Relaxed structures: In7AlP4As4

One point defect at a time was put into In7AlP4As4: Al-on-P antisite (site 3 of 4); In vacancy (site 5 of 7); In vacancy (site 7 of 7). The perfect cell has 32 atoms. Its lattice was held, and the atoms relaxed.

In7AlP4As4 (Pm), relaxed in r2SCAN+D3(BJ)-ATM:
{"group": "Pm", "cell": {"a": 7.256, "b": 4.19, "c": 13.921, "beta": 100.0}, "sites": [["Al", "1b", 0.2518, 0.5, 0.2561], ["As", "1a", 0.1887, 0, 0.5617], ["As", "1a", 0.6862, 0, 0.0642], ["As", "1a", 0.9374, 0, 0.8138], ["As", "1b", 0.1945, 0.5, 0.0763], ["In", "1a", 0.0046, 0, 0.0052], ["In", "1a", 0.2556, 0, 0.7515], ["In", "1a", 0.5012, 0, 0.4933], ["In", "1a", 0.7506, 0, 0.2542], ["In", "1b", 0.4968, 0.5, 0.9977], ["In", "1b", 0.7434, 0.5, 0.7448], ["In", "1b", 0.9951, 0.5, 0.4958], ["P", "1a", 0.4211, 0, 0.3065], ["P", "1b", 0.438, 0.5, 0.8121], ["P", "1b", 0.6843, 0.5, 0.5573], ["P", "1b", 0.9509, 0.5, 0.3096]]}

A neutral Al-on-P antisite (site 3 of 4) in In7AlP4As4 (Pm), 32-atom cell, relaxed in r2SCAN:
32
Lattice="-7.283 4.206 -0.0003 -7.283 -4.206 -0.0003 4.856 0 13.7599" pbc="T T T"
In -3.685 2.103 0.005
In -7.254 0.008 0.09
In -7.254 4.198 0.09
As -9.722 -0.003 0.873
As -2.439 0.003 0.873
As -6.051 -2.103 1.045
As -6.062 2.103 1.053
Al -6.073 -2.103 3.507
In -9.708 -0.005 3.477
In -2.425 0.005 3.478
Al -6.062 2.103 3.476
P -12.247 -0.018 4.16
P -4.964 0.018 4.16
P -8.364 2.103 4.189
P -8.388 -2.103 4.26
In -4.827 0.059 6.704
In -8.5 2.103 6.717
In -4.827 4.147 6.704
In -8.496 -2.103 6.821
As -7.253 0.012 7.73
As 0.03 -0.012 7.73
P -3.625 2.103 7.684
Al -3.667 -2.103 7.789
In -3.67 2.103 10.282
In -3.73 -2.103 10.371
In -7.259 0.001 10.362
In 0.024 -0.001 10.362
P -6.12 -2.103 11.242
As -9.717 -0.002 11.243
As -2.434 0.002 11.244
P -6.067 2.103 11.176
In 1.199 -2.103 13.731

A neutral Al-on-P antisite (site 3 of 4) in In7AlP4As4 (Pm), 32-atom cell, relaxed in PBEsol:
32
Lattice="-7.2526 4.1912 0.0012 -7.2526 -4.1912 0.0012 4.8328 0 13.7008" pbc="T T T"
In -3.672 2.096 0.002
In -7.219 0.008 0.092
In -7.219 4.183 0.092
As -9.68 -0.004 0.868
As -2.428 0.004 0.867
As -6.021 -2.096 1.042
As -6.036 2.096 1.054
Al -6.046 -2.096 3.505
In -9.669 -0.006 3.466
In -2.416 0.006 3.465
Al -6.036 2.096 3.476
P -12.192 -0.017 4.146
P -4.939 0.017 4.144
P -8.36 -2.096 4.246
P -8.339 2.096 4.172
In -4.803 0.057 6.677
In -8.475 2.096 6.69
In -4.803 4.134 6.677
In -8.465 -2.096 6.796
As -7.224 0.015 7.695
As 0.029 -0.015 7.693
P -3.614 2.096 7.652
Al -3.659 -2.096 7.763
In -3.658 2.096 10.233
In -3.72 -2.096 10.337
In -7.231 0.003 10.315
In 0.022 -0.003 10.314
P -6.043 2.096 11.126
P -6.101 -2.096 11.191
As -9.68 -0.002 11.196
As -2.427 0.002 11.194
In 1.194 -2.096 13.667

A neutral Al-on-P antisite (site 3 of 4) in In7AlP4As4 (Pm), 32-atom cell, relaxed in r2SCAN+D3(BJ)-ATM:
32
Lattice="-7.2555 4.1903 -0.0001 -7.2555 -4.1903 -0.0001 4.8373 0 13.7094" pbc="T T T"
In -3.67 2.095 0.006
In -7.226 0.008 0.09
In -7.226 4.182 0.09
As -9.685 -0.002 0.871
As -2.43 0.002 0.872
As -6.027 -2.095 1.043
As -6.038 2.095 1.051
Al -6.049 -2.095 3.497
In -9.672 -0.005 3.468
In -2.417 0.005 3.468
Al -6.038 2.095 3.466
P -12.201 -0.018 4.143
P -4.946 0.018 4.143
P -8.356 -2.095 4.244
P -8.333 2.095 4.174
In -4.808 0.056 6.678
In -8.471 2.095 6.694
In -4.808 4.135 6.678
In -8.466 -2.095 6.796
As -7.226 0.012 7.701
As 0.03 -0.012 7.702
P -3.614 2.095 7.654
Al -3.654 -2.095 7.76
In -3.656 2.095 10.241
In -3.717 -2.095 10.333
In -7.232 0.002 10.323
In 0.023 -0.002 10.323
P -6.043 2.095 11.134
P -6.098 -2.095 11.202
As -9.681 -0.002 11.202
As -2.425 0.002 11.202
In 1.194 -2.095 13.679

A neutral In vacancy (site 5 of 7) in In7AlP4As4 (Pm), 32-atom cell, relaxed in r2SCAN:
31
Lattice="-7.283 4.206 -0.0003 -7.283 -4.206 -0.0003 4.856 0 13.7599" pbc="T T T"
In -14.545 0 0.024
As -9.688 0 0.855
As -2.446 0 0.866
As -6.044 -2.1 1.028
As -6.044 2.1 1.028
Al -6.075 -2.103 3.523
In -9.711 0 3.52
In -2.437 0 3.493
Al -6.075 2.103 3.523
P -4.964 0 4.221
P -8.389 -2.119 4.299
P -12.259 0 4.255
P -8.389 2.119 4.299
In -4.854 0 6.807
In -1.22 -2.017 6.901
In 2.346 0 6.878
In -1.22 2.017 6.901
P -3.667 -2.107 7.675
As -7.306 0 7.729
P -3.667 2.107 7.675
As -0.013 0 8.112
In -3.704 -2.056 10.265
In -3.704 2.056 10.265
In -7.198 0 10.357
As -2.195 0 11.038
P -6.125 -2.19 11.092
P -6.125 2.19 11.092
As -9.714 0 11.154
In -6.088 -2.104 13.625
In -6.088 2.104 13.625
In -2.359 0 13.679

A neutral In vacancy (site 5 of 7) in In7AlP4As4 (Pm), 32-atom cell, relaxed in PBEsol:
31
Lattice="-7.2526 4.1912 0.0012 -7.2526 -4.1912 0.0012 4.8328 0 13.7008" pbc="T T T"
In -14.48 0 0.005
As -9.648 0 0.832
As -2.442 0 0.853
As -6.019 -2.087 1.014
As -6.019 2.087 1.014
Al -6.05 -2.098 3.516
In -9.671 0 3.511
In -2.428 0 3.48
Al -6.05 2.098 3.516
P -4.941 0 4.207
P -8.36 -2.115 4.297
P -12.206 0 4.255
P -8.36 2.115 4.297
In -4.838 0 6.787
In -1.205 -1.978 6.894
In 2.313 0 6.87
In -1.205 1.978 6.894
P -3.656 -2.099 7.655
As -7.288 0 7.708
P -3.656 2.099 7.655
As -0.012 0 8.222
In -3.704 -2.022 10.24
In -3.704 2.022 10.24
In -7.133 0 10.341
As -2.096 0 10.934
P -6.145 -2.256 10.998
P -6.145 2.256 10.998
As -9.672 0 11.086
In -6.066 -2.096 13.531
In -6.066 2.096 13.531
In -2.347 0 13.574

A neutral In vacancy (site 5 of 7) in In7AlP4As4 (Pm), 32-atom cell, relaxed in r2SCAN+D3(BJ)-ATM:
31
Lattice="-7.2555 4.1903 -0.0001 -7.2555 -4.1903 -0.0001 4.8373 0 13.7094" pbc="T T T"
In -14.487 0 0.019
As -9.655 0 0.844
As -2.437 0 0.862
As -6.021 -2.09 1.024
As -6.021 2.09 1.024
Al -6.052 -2.096 3.512
In -9.676 0 3.509
In -2.429 0 3.482
Al -6.052 2.096 3.512
P -12.214 0 4.243
P -4.947 0 4.205
P -8.358 -2.112 4.286
P -8.358 2.112 4.286
In -4.835 0 6.783
In -1.211 -2.003 6.882
In 2.332 0 6.858
In -1.211 2.003 6.882
P -3.653 -2.099 7.65
P -3.653 2.099 7.65
As -7.28 0 7.705
As -0.012 0 8.12
In -3.694 -2.043 10.233
In -3.694 2.043 10.233
In -7.159 0 10.329
P -6.118 -2.211 11.036
As -2.161 0 10.983
P -6.118 2.211 11.036
As -9.675 0 11.108
In -6.067 -2.098 13.565
In -2.349 0 13.617
In -6.067 2.098 13.565

A neutral In vacancy (site 7 of 7) in In7AlP4As4 (Pm), 32-atom cell, spin-polarized, relaxed in r2SCAN:
31
Lattice="-7.283 4.206 -0.0003 -7.283 -4.206 -0.0003 4.856 0 13.7599" pbc="T T T"
In -10.86 -1.952 0.023
In -10.86 1.952 0.023
In -7.443 0 0.131
In 0.018 0 0.068
As -2.475 0 0.811
As -6.044 -2.076 0.986
As -6.044 2.076 0.986
As -9.747 0 1.395
In -2.443 0 3.423
Al -6.069 -2.104 3.462
Al -6.069 2.104 3.462
P -8.331 -2.198 4.232
P -12.407 0 4.197
P -4.958 0 4.172
P -8.331 2.198 4.232
In -12.121 0 6.729
In -4.819 0 6.739
In -8.503 -2.116 6.767
In -8.503 2.116 6.767
P -3.641 -2.106 7.631
P -3.641 2.106 7.631
As -7.263 0 7.697
As 0.021 0 7.795
In -3.675 -2.099 10.212
In -3.675 2.099 10.212
In -7.238 0 10.313
In 0.041 0 10.429
P -6.043 -2.076 11.211
As -9.713 0 11.177
As -2.462 0 11.238
P -6.043 2.076 11.211

A neutral In vacancy (site 7 of 7) in In7AlP4As4 (Pm), 32-atom cell, spin-polarized, relaxed in PBEsol (doubtful):
31
Lattice="-7.2526 4.1912 0.0012 -7.2526 -4.1912 0.0012 4.8328 0 13.7008" pbc="T T T"
In -10.828 -1.939 0.066
In -0.013 0 0.068
In -10.828 1.939 0.066
In -7.451 0 0.187
As -2.483 0 0.857
As -6.043 -2.072 0.999
As -6.043 2.072 0.999
As -9.756 0 1.588
Al -6.052 -2.093 3.483
In -2.33 0 3.479
Al -6.052 2.093 3.483
P -8.361 -2.016 4.132
P -12.241 0 4.096
P -4.888 0 4.141
P -8.361 2.016 4.132
In -12.025 0 6.637
In -8.463 -2.092 6.664
In -4.789 0 6.695
In -8.463 2.092 6.664
P -3.611 -2.098 7.589
P -3.611 2.098 7.589
As -7.226 0 7.664
As 0.036 0 7.702
In -3.668 -2.091 10.161
In -3.668 2.091 10.161
In -7.207 0 10.278
In 0.028 0 10.368
As -9.679 0 11.129
P -6.021 -2.07 11.186
As -2.474 0 11.22
P -6.021 2.07 11.186

A neutral In vacancy (site 7 of 7) in In7AlP4As4 (Pm), 32-atom cell, spin-polarized, relaxed in r2SCAN+D3(BJ)-ATM:
31
Lattice="-7.2555 4.1903 -0.0001 -7.2555 -4.1903 -0.0001 4.8373 0 13.7094" pbc="T T T"
In -10.816 -1.94 0.031
In -10.816 1.94 0.031
In -7.42 0 0.137
In 0.017 0 0.066
As -2.467 0 0.81
As -6.021 -2.068 0.983
As -6.021 2.068 0.983
As -9.709 0 1.421
In -2.429 0 3.415
Al -6.047 -2.095 3.452
Al -6.047 2.095 3.452
P -8.311 -2.168 4.203
P -12.345 0 4.172
P -4.938 0 4.154
P -8.311 2.168 4.203
In -8.472 -2.106 6.734
In -12.074 0 6.699
In -4.801 0 6.712
In -8.472 2.106 6.734
P -3.628 -2.098 7.602
P -3.628 2.098 7.602
As -7.236 0 7.669
As 0.02 0 7.763
In -3.662 -2.09 10.173
In -3.662 2.09 10.173
In -7.21 0 10.276
In 0.04 0 10.393
As -9.676 0 11.135
P -6.019 -2.067 11.175
As -2.455 0 11.202
P -6.019 2.067 11.175
